Relaxed structures: Ga2Al2N3As

The amount of Pb in Ga2Al2N3As was varied, by putting it in place of one Ga atom (3-fold site) in cells of 32 and 16 atoms. In each cell the atoms and the lattice relaxed.

Pb substituting for Ga (3-fold site) in Ga2Al2N3As (Cm), 12.5% Pb, relaxed in LDA (VASP):
32
Lattice="0.1677 -5.7955 3.2907 -0.1677 5.7955 3.2907 -11.2505 0.0954 -3.2907" pbc="T T T"
Al -8.185 1.197 -1.666
N -7.897 -0.799 -1.645
As -10.512 1.108 -1.609
N -7.97 -3.567 0
As -4.798 -1.961 0
N -10.553 -1.797 0
Al -8.553 -1.774 0
Ga -5.55 1.756 0
N -7.638 2.021 0
N -10.651 3.941 0
Al -8.584 3.992 0
N -4.684 0.777 1.406
Ga 0.002 -1.13 1.629
N -1.978 -1.005 1.626
N -7.897 -0.799 1.645
Ga -5.931 -0.769 1.6
Al -2.792 0.913 1.587
As -10.512 1.108 1.609
Al -8.185 1.197 1.666
Ga -6.099 5.027 1.691
N -4.517 -5.018 1.885
N -2.057 -3.818 3.291
Ga -0.122 -3.635 3.291
Al -2.428 -1.897 3.291
As -4.784 -1.846 3.291
Pb -5.759 1.48 3.291
N -2.326 1.928 3.291
Ga -0.392 2.148 3.291
Al -2.637 3.874 3.291
Ga 0.002 -1.13 4.952
N -1.978 -1.005 4.955
Al -2.792 0.913 4.995

Pb substituting for Ga (3-fold site) in Ga2Al2N3As (Cm), 25% Pb, relaxed in LDA (VASP):
16
Lattice="5.6694 2.8257 1.7023 5.8213 -2.9765 -1.5499 -0.2462 5.8461 -3.3292" pbc="T T T"
As 6.374 3.848 -3.393
Al 2.571 3.863 -3.334
Al 8.725 3.853 -3.231
Pb 5.527 1.527 -3.082
Ga 5.237 4.941 -1.683
N 6.273 6.598 -1.725
Ga 5.398 -0.73 -1.586
Al 3.109 1.039 -1.648
N 3.27 4.864 -1.628
N 8.82 4.868 -1.627
Al 8.642 0.842 -1.466
N 6.775 0.684 -1.231
N 3.696 1.872 0.012
As 6.394 3.854 0.048
Ga 5.76 1.659 0.093
N 9.129 1.906 0.142
